Relaxed structures: Ge3SiO8

In Ge3SiO8, a fraction x of the Ge atoms was replaced by Sn. Every composition used one cell of 12 atoms with 3 of these sites, and the atoms and the lattice relaxed.

Sn3SiO8 (P2/m), unstable to distortion according to a learned potential, relaxed in PBEsol (GPAW):
{"group": "P2/m", "cell": {"a": 4.605, "b": 3.093, "c": 9.295, "beta": 91.02}, "sites": [["O", "2m", 0.3044, 0, 0.6026], ["O", "2m", 0.3221, 0, 0.0845], ["O", "2n", 0.1876, 0.5, 0.3373], ["O", "2n", 0.2271, 0.5, 0.8664], ["Si", "1e", 0.5, 0.5, 0], ["Sn", "1h", 0.5, 0.5, 0.5], ["Sn", "2m", 0.0066, 0, 0.7671]]}
